Relaxed structures: Eu2PBr

Films of Eu2PBr with (10-10) faces were cut to different thicknesses. Each has the bulk's composition, and bare surfaces. The in-plane lattice was held at the bulk's, and all atoms relaxed.

The (10-10) surface of Eu2PBr (R-3m), 3.6 Å film, spin-polarized, relaxed in PBEsol:
12
Lattice="4.205 0 0 0 20.9666 0 0 0 15.4278" pbc="T T F"
Br 2.103 4.175 4.615
Eu 0 2.279 5.777
Eu 2.103 5.092 7.456
P 2.103 1.843 7.555
Eu 2.103 20.092 7.603
P 0 6.989 7.714
Br 0 17.472 7.714
Eu 2.103 14.853 7.825
P 2.103 12.135 7.873
Eu 2.103 8.885 7.971
Eu 0 11.698 9.651
Br 2.103 9.802 10.812

The (10-10) surface of Eu2PBr (R-3m), 4.9 Å film, spin-polarized, relaxed in PBEsol:
16
Lattice="4.205 0 0 0 20.9666 0 0 0 16.6417" pbc="T T F"
Br 2.103 9.485 5.149
Eu 2.103 6.591 5.794
Br 2.103 3.544 6.448
Eu 0 14.595 6.91
Eu 0 9.716 7.247
Eu 0 1.64 7.681
P 0 6.822 7.668
P 2.103 15.752 8.216
P 0 12.203 8.425
P 2.103 0.167 8.974
Eu 2.103 5.349 8.961
Eu 2.103 18.239 9.394
Eu 2.103 13.36 9.731
Br 0 3.445 10.194
Eu 0 0.397 10.848
Br 0 18.47 11.493

The (10-10) surface of Eu2PBr (R-3m), 6.1 Å film, spin-polarized, relaxed in PBEsol:
20
Lattice="4.205 0 0 0 20.9666 0 0 0 17.8556" pbc="T T F"
Br 2.103 19.369 5.616
Eu 2.103 9.318 6.226
P 0 7.526 6.416
Eu 2.103 5.552 6.725
Eu 0 0.134 6.997
Br 0 3.149 7.005
Eu 2.103 18.065 8.316
P 2.103 15.249 8.392
Eu 0 13.489 8.51
P 2.103 0 8.928
Br 2.103 10.483 8.928
Eu 0 7.477 9.345
Eu 2.103 2.901 9.54
P 2.103 5.717 9.464
Br 0 17.818 10.85
Eu 0 20.833 10.859
Eu 2.103 15.415 11.13
P 0 13.441 11.439
Eu 2.103 11.649 11.63
Br 2.103 1.598 12.239

The (10-10) surface of Eu2PBr (R-3m), 7.3 Å film, spin-polarized, relaxed in PBEsol:
24
Lattice="4.205 0 0 0 20.9666 0 0 0 19.0694" pbc="T T F"
Br 2.103 20.195 5.689
Eu 2.103 9.112 6.285
P 2.103 11.675 7.087
Eu 0 0.782 7.299
Br 0 16.575 7.621
Br 0 3.768 7.859
P 0 8.013 7.876
Eu 2.103 14.242 8.067
Eu 2.103 6.058 8.286
Eu 2.103 18.676 8.255
Eu 0 11.008 8.785
P 2.103 0.366 9.167
P 0 13.612 9.902
Eu 2.103 2.969 10.285
Eu 0 7.92 10.784
Eu 0 16.268 10.814
Eu 0 20.702 11.002
P 2.103 5.965 11.194
Br 2.103 10.21 11.21
Br 2.103 18.369 11.448
Eu 2.103 13.196 11.77
P 0 2.303 11.983
Eu 0 4.866 12.784
Br 0 14.749 13.381
